Tetragonal AgHfNO from first principles

This crystal was built from CuHfNO (P4/mmm) by replacing Cu by Ag.

How was it computed?
The geometry is from r2SCAN (VASP, 520 eV cutoff) under symmetry constraints. Single-point runs followed with RPA@r2SCAN (VASP). Values from the hybrid HSE06 (VASP) follow a separate relaxation.

Computing times, on virtual CPUs of a shared Intel Xeon server
Method | k-points | One run
r2SCAN (VASP) | 12×12×9 | 3.7 min on 1 CPU
HSE06 (VASP) | 10×10×8 | 11 min on 16 CPUs
RPA@r2SCAN (VASP) | n/a | 45 min on 8 CPUs
One run is the wall time to compute the 4-atom cell from scratch, at fixed geometry with those k-points, plus any analysis of its bands, orbitals and charges, which differs between methods. HSE06 (VASP) takes its exact exchange from every second k-point along each axis. The RPA's time for a cell covers about twenty starts of its program, on the primitive cell and several k-meshes, which count as one run.

A machine-learned potential finds that this structure, once disturbed, distorts and gains at least 186 meV per atom. The RPA's numerical error is about 5 meV per atom in a crystal with a clear gap and 15 in one without, or at times three times that, so it doesn't resolve smaller differences. HSE06 tends to make a metal's bands too wide and its moments too large, so a GGA is often nearer to measurement. The density of states is a broadened average over interpolated bands, and can be 20% or more from the value at the Fermi level itself.

What does the calculation predict?
Property | Method and value
Formation energy (eV/atom) | r2SCAN gives −1.287, HSE06 gives −1.121, RPA@r2SCAN gives −1.130
Volume per atom (Å³) | r2SCAN gives 11.99, HSE06 gives 11.95
Bulk modulus (GPa) | r2SCAN gives 218
Density of states at E_F (states/eV per atom) | r2SCAN gives 0.22, HSE06 gives 0.17

It has no band gap in r2SCAN, and the states at the Fermi level are mainly Ag d and O p. It has none in HSE06 either.

What is known of its stability?
At 0 K, the machine-learned potential SevenNet-0 finds it unstable, with imaginary vibration at the zone centre (down to 383i cm⁻¹).

Where are the atoms?
data_AgHfNO
_symmetry_space_group_name_H-M 'P4/mmm'
_symmetry_Int_Tables_number 123
_cell_length_a 3.308
_cell_length_b 3.308
_cell_length_c 4.382
_cell_angle_alpha 90
_cell_angle_beta 90
_cell_angle_gamma 90
loop_
_atom_site_label
_atom_site_fract_x
_atom_site_fract_y
_atom_site_fract_z
N1 0 0 0.5
O1 0.5 0.5 0
Ag1 0 0 0
Hf1 0.5 0.5 0.5